Crystal record: HfVGe2 (Imm2)

This crystal was derived from HfMoGe2 (Imm2; itself made from TaAs by substitution) by replacing Mo by V.

r2SCAN: meta-GGA DFT (our DFT code), gave the structure
HSE06: hybrid DFT (our DFT code), relaxed for itself

Computing times, on virtual CPUs of a shared AMD EPYC server
Method | k-points | One run
r2SCAN (our DFT code) | 12×12×12 | 2.1 min on 1 CPU
r2SCAN+SOC (our DFT code) | 12×12×12 | 2.6 min on 2 CPUs
MS-PBEl (VASP) | 12×12×12 | not given
HSE03 (our DFT code) | 10×10×10 | 74 s on 8 CPUs
HSE06 (our DFT code) | 10×10×10 | 68 s on 8 CPUs
PBEsol+DMFT (w2dynamics) | 12×12×12 | not given
One run is the wall time to compute the 4-atom cell from scratch, at fixed geometry with those k-points, plus any analysis of its bands, orbitals and charges, which differs between methods. DMFT's k-points and times are for primitive cells, which can have fewer atoms, and one run covers its bands and all the iterations of its loop.

The plasma energy is the unscreened one, from the bands' slopes on the Fermi surface, which was sampled on a fine grid of its own, and not on the k-mesh. It is not the plasmon's energy, which is shifted by transitions between bands. Among metals that have been measured, Drude fits to optical data mostly come within 10% of such values for simple and noble metals. They are up to about 40% lower for transition metals and their compounds, and lower still for strongly correlated ones. The mean over directions is a root mean square. Spin-orbit coupling can matter with Hf: in tests on metals with 5d elements, it lowered the plasma energy by 5% typically and 17% at most. The product ρλ of resistivity and mean free path follows from the Fermi surface alone, which was sampled on a fine grid of its own, and not on the k-mesh. It assumes one mean free path λ for all electrons, and gives neither ρ nor λ by itself. The smaller it is, the less resistivity a thin film's or wire's surfaces add. As a guide to real films it is rough: among metals that have been measured, fits to resistivity against thickness match it for some, and are larger for most, at times tenfold. The mean over directions is a harmonic one. Spin-orbit coupling can matter with Hf: in tests on W and Pt, it raised ρλ by 10 to 25%. HSE06 tends to make a metal's bands too wide and its moments too large, so a GGA is often nearer to measurement.

Property | r2SCAN | HSE06
Formation energy (eV/atom) | −0.132 | −0.150
Volume per atom (Å³) | 17.79 | 17.68
Drude plasma energy (mean over directions), in eV | 3.00 | n/a
Resistivity times mean free path, ρλ (mean over directions), in 10⁻¹⁶ Ω m² | 17.6 | n/a

It has no band gap in r2SCAN, and the states at the Fermi level are mainly V d and Hf d. It has none in HSE03 or HSE06 either. Dynamical mean-field theory (PBEsol+DMFT in w2dynamics; U = 4.9 eV and J = 0.64 eV on V d) describes the paramagnet at 600 K. Such results depend on U and J. The paramagnet is a Fermi liquid. It has a mass enhancement of 1.4 and unscreened d moments of up to 0.7 μB.

At 0 K, PBEsol in our DFT code finds no imaginary vibration in a supercell of 256 atoms.

data_HfVGe2
_symmetry_space_group_name_H-M 'Imm2'
_symmetry_Int_Tables_number 44
_cell_length_a 3.106
_cell_length_b 3.651
_cell_length_c 12.553
_cell_angle_alpha 90
_cell_angle_beta 90
_cell_angle_gamma 90
loop_
_atom_site_label
_atom_site_fract_x
_atom_site_fract_y
_atom_site_fract_z
Ge1 0 0.5 0.1831
Ge2 0 0 0.8937
V1 0.5 0 0.2573
Hf1 0 0 0.5007